Monoclinic Ni2Pt2Al from first principles

This crystal was derived from Ni4Al (I4/m) by replacing 50% of the Ni by Pt in an ordered pattern.

PBEsol: plane-wave DFT (our DFT code), gave the structure
HSE06: hybrid DFT (our DFT code), relaxed for itself
LDA+SOC: plane-wave DFT (VASP), at the PBEsol geometry
MACE-MPA-0: machine-learned potential, relaxed for itself

Computing times, on virtual CPUs of a shared AMD EPYC server
Method | k-points | One run
PBEsol (our DFT code) | 11×11×8 | 50 s on 1 CPU
LDA+SOC (VASP) | 11×11×8 | not given
r2SCAN (our DFT code) | 11×11×8 | 32 s on 1 CPU
TASK (VASP) | 11×11×8 | not given
HSE06 (our DFT code) | 9×9×7 | 53 s on 4 CPUs
MACE-MPA-0 | n/a | under 1 s on 1 CPU
One run is the wall time to compute the 5-atom cell from scratch, at fixed geometry with those k-points, plus any analysis of its bands, orbitals and charges, which differs between methods.

The properties listed below are for a state with no moment on Ni. HSE06 tends to make a metal's bands too wide and its moments too large, so a GGA is often nearer to measurement. The density of states is a broadened average over interpolated bands, and can be 20% or more from the value at the Fermi level itself.

Property | Method and value
Formation energy (eV/atom) | PBEsol gives −0.468, HSE06 gives −0.478, MACE-MPA-0 gives −0.472
Volume per atom (Å³) | PBEsol gives 12.87, HSE06 gives 12.98, MACE-MPA-0 gives 13.37
Bulk modulus (GPa) | PBEsol gives 229, HSE06 gives 199, MACE-MPA-0 gives 194
Density of states at E_F (states/eV per atom) | PBEsol gives 1.15, HSE06 gives 0.62, LDA+SOC gives 1.03
Shear modulus (GPa) | PBEsol gives 72, HSE06 gives 58, MACE-MPA-0 gives 61
Debye temperature from elasticity (K) | PBEsol gives 327, HSE06 gives 295, MACE-MPA-0 gives 304
Highest phonon at Γ (cm⁻¹) | PBEsol gives 323, HSE06 gives 313, MACE-MPA-0 gives 279

It has no band gap in PBEsol, and the states at the Fermi level are mainly Ni d and Pt d. It has none in HSE06 either.

At 0 K, PBEsol finds no imaginary vibration at the zone centre.

The crystal is monoclinic (C2/m). Its primitive cell in extended XYZ format, in Å:
5
Lattice="2.9301 2.8135 -1.8871 2.9301 2.8135 1.8871 0.0981 -5.7254 0" pbc="T T T"
Al 0 0 0
Pt 2.424 1.168 0
Pt 3.535 -1.266 0
Ni 1.163 -2.279 0
Ni 4.795 2.181 0